Relaxed structures: BP

In BP, a fraction x of the B atoms was replaced by Al. Every composition used one cell of 8 atoms with 4 of these sites, and the atoms and the lattice relaxed.

AlB3P4 (P-43m), relaxed in PBEsol (VASP):
{"group": "P-43m", "cell": {"a": 4.784}, "sites": [["Al", "1a", 0, 0, 0], ["B", "3c", 0, 0.5, 0.5], ["P", "4e", 0.2689, 0.2689, 0.2689]]}

AlB3P4 (P-43m), relaxed in WC (ABINIT):
{"group": "P-43m", "cell": {"a": 4.786}, "sites": [["Al", "1a", 0, 0, 0], ["B", "3c", 0, 0.5, 0.5], ["P", "4e", 0.2687, 0.2687, 0.2687]]}

AlBP2 (P-4m2), relaxed in WC (ABINIT):
{"group": "P-4m2", "cell": {"a": 3.472, "c": 5.217}, "sites": [["Al", "1a", 0, 0, 0], ["B", "1c", 0.5, 0.5, 0.5], ["P", "2g", 0, 0.5, 0.293]]}

Al3BP4 (P-43m), relaxed in PBEsol (VASP):
{"group": "P-43m", "cell": {"a": 5.241}, "sites": [["Al", "3d", 0, 0, 0.5], ["B", "1b", 0.5, 0.5, 0.5], ["P", "4e", 0.2747, 0.2747, 0.7253]]}

Al3BP4 (P-43m), relaxed in WC (ABINIT):
{"group": "P-43m", "cell": {"a": 5.242}, "sites": [["Al", "3d", 0, 0, 0.5], ["B", "1b", 0.5, 0.5, 0.5], ["P", "4e", 0.2745, 0.2745, 0.7255]]}

AlP (F-43m), relaxed in WC (ABINIT):
{"group": "F-43m", "cell": {"a": 5.47}, "sites": [["Al", "4a", 0, 0, 0], ["P", "4c", 0.25, 0.25, 0.25]]}
